Computed properties of IrPt2Ni2Si4 (P3m1)

IrPt2Ni2Si4 was derived from CoPt2Ni2Si4 (P3m1; itself made from NiSi2 by substitution) by replacing Co by Ir.

PBE: plane-wave DFT (GPAW), gave the structure
MACE-MPA-0: machine-learned potential, relaxed for itself

Computing times, on virtual CPUs of a shared server
Method | k-points | One run
PBE (GPAW) | 10×10×4 | 2.3 min on 8 CPUs
rSCAN (Quantum ESPRESSO) | 10×10×4 | not given
MACE-MPA-0 | n/a | under 1 s on 1 CPU
One run is the wall time to compute the 9-atom cell from scratch, at fixed geometry with those k-points, plus any analysis of its bands, orbitals and charges, which differs between methods.

A machine-learned potential finds that this structure, once disturbed, distorts and gains at least 7 meV per atom. The density of states is a broadened average over interpolated bands, and can be 20% or more from the value at the Fermi level itself. The properties listed below are for a state with no moment on Ni.

Trigonal, P3m1 (No. 156), with a = 3.975 Å, c = 9.966 Å
Si 1c (2/3, 1/3, 0.912), 1a (0, 0, 0.732), 1b (1/3, 2/3, 0.606), 1c (2/3, 1/3, 0.362)
Ir 1a (0, 0, 0.966)
Ni 1c (2/3, 1/3, 0.665), 1b (1/3, 2/3, 0.385)
Pt 1a (0, 0, 0.263), 1b (1/3, 2/3, 0.110)

At 0 K, MACE-MPA-0 finds it unstable against strain.

Formation energy (eV/atom): PBE gives −0.318, MACE-MPA-0 gives −0.330
Volume per atom (Å³): PBE gives 15.15, MACE-MPA-0 gives 15.01
Density of states at E_F (states/eV per atom): PBE gives 0.43

It has no band gap in PBE.